Monoclinic HfSnW2O10 from first principles

This crystal was derived from SnWO5 (Pm; itself made from Ta2O5 by substitution) by replacing 50% of the Sn by Hf in an ordered pattern.

How was it computed?
PBE: plane-wave DFT (Quantum ESPRESSO), gave the structure
HSE06@PBE: hybrid DFT (GPAW), at the PBE geometry
r2SCAN: meta-GGA DFT (VASP), at the PBE geometry

Computing times, on virtual CPUs of a shared server
Method | k-points | One run
PBE (Quantum ESPRESSO) | 5×5×4 | 4.8 min on 8 CPUs
r2SCAN (VASP) | 5×5×4 | not given
HSE06@PBE (GPAW) | 3×3×2 | not given
One run is the wall time to compute the 14-atom cell from scratch, at fixed geometry with those k-points, plus any analysis of its bands, orbitals and charges, which differs between methods.

An atom moved by 1.2 Å as the cell relaxed, so its bonds may not be those that it was built with. The cell's proportions changed by 34% as it relaxed. Spin-orbit coupling is left out of the properties listed below, though the crystal holds W.

Where are the atoms?
The crystal is monoclinic (Cm). Its primitive cell in POSCAR format:
HfSnW2O10
1.0
-3.8047 3.8205 0.5581
-3.8047 -3.8205 0.5581
1.8694 0 6.4328
O Hf Sn W
10 1 1 2
Direct
0.3807 0.881 0.7356
0.881 0.3807 0.7356
0.156 0.6554 0.204
0.6554 0.156 0.204
0.3845 0.3845 0.9114
0.8664 0.8664 0.9094
0.6559 0.6559 0.2091
0.148 0.148 0.1435
0.9686 0.9686 0.4852
0.4223 0.4223 0.4835
0.0992 0.0992 0.7897
0.5974 0.5974 0.7583
0.8929 0.8929 0.219
0.3917 0.3917 0.2118

What does the calculation predict?
Property | Method and value
Band gap (eV) | PBE gives 0.74, HSE06@PBE gives 2.33, r2SCAN gives 0.87
Formation energy (eV/atom) | PBE gives −2.190
Volume per atom (Å³) | PBE gives 13.93

In PBE the gap is direct in this ordered cell; the valence edge is mainly O p; the conduction edge is mainly W d. Local-orbital WC in the program SIESTA has no result, as its relaxation didn't settle in 14 steps. The machine-learned potential MACE-MPA-0 has no result, as it relaxes the crystal to another structure.